Relaxed structures: MoReS3Se

Sheets with different numbers of (001) layers were taken from layered MoReS3Se, stacked as in the bulk. Indices refer to the conventional cell of the ordered crystal (Pm). Each sheet stands free in vacuum, and its atoms and in-plane lattice relaxed.

A sheet of MoReS3Se (Pm), 1 layer, relaxed in PBE+D3(BJ) (VASP):
6
Lattice="3.1278 0 0 0 5.493 0 0 0 16.4147" pbc="T T F"
Se 0 0.964 6.475
S 1.564 3.695 6.81
Mo 1.564 1.764 8.313
Re 0 4.739 8.313
S 1.564 3.697 9.817
S 0 0.963 9.946

A sheet of MoReS3Se (Pm), 2 layers, relaxed in PBE+D3(BJ) (VASP):
12
Lattice="3.1365 0 0 0 5.51 0 0 0 22.5289" pbc="T T F"
Se 0 0.964 6.487
S 1.568 3.708 6.811
Mo 1.568 1.779 8.31
Re 0 4.744 8.307
S 1.568 3.713 9.818
S 0 0.963 9.925
S 1.568 1.897 12.683
S 0 4.663 12.847
Mo 0 1.106 14.323
Re 1.568 3.606 14.32
S 1.568 1.898 15.962
Se 0 4.675 16.008
